YSc2N3 (Pmmm)

The starting structure is that of ScN (Fm-3m), with 1/3 of the Sc replaced by Y in one ordered arrangement.

How was it computed?
PBE: plane-wave DFT (VASP), gave the structure
HSE06: hybrid DFT (VASP), at the PBE geometry
PET-OMat-S: machine-learned potential, relaxed for itself
r2SCAN: meta-GGA DFT (Quantum ESPRESSO), at the PBE geometry

Computing times, on virtual CPUs of a shared server
Method | k-points | One run
PBE (VASP) | 7×5×3 | not given
r2SCAN (Quantum ESPRESSO) | 7×5×3 | 5.4 min on 6 CPUs
HSE06 (VASP) | 4×3×2 | not given
PET-OMat-S | n/a | under 1 s on 1 CPU
One run is the wall time to compute the 12-atom cell from scratch, at fixed geometry with those k-points, plus any analysis of its bands, orbitals and charges, which differs between methods.

Where are the atoms?
The crystal is orthorhombic (Pmmm). Its primitive cell in extended XYZ format, in Å:
12
Lattice="3.291 0 0 0 4.6662 0 0 0 9.8919" pbc="T T T"
N 0 2.333 0
N 1.645 0 1.668
N 0 2.333 3.404
N 1.645 0 4.946
N 0 2.333 6.488
N 1.645 0 8.224
Sc 0 0 0
Sc 0 0 3.357
Sc 1.645 2.333 4.946
Sc 0 0 6.535
Y 1.645 2.333 1.69
Y 1.645 2.333 8.202

Y has 6 N at 2.33 to 2.38 Å; Sc has 6 N at 2.26 to 2.36 Å.

What is known of its stability?
At 0 K, PBE finds it unstable, with imaginary vibration at the zone centre (down to 179i cm⁻¹).

What does the calculation predict?
Property | Method and value
Band gap (eV) | PBE gives 0.03, HSE06 gives 0.96, r2SCAN gives 0.42
Formation energy (eV/atom) | PBE gives −1.791, PET-OMat-S gives −1.847
Volume per atom (Å³) | PBE gives 12.66, PET-OMat-S gives 12.65
Bulk modulus (GPa) | PBE gives 181, PET-OMat-S gives 175
Shear modulus (GPa) | PBE gives 137, PET-OMat-S gives 134

The PBE gap is so narrow that the bands may be crossed or inverted.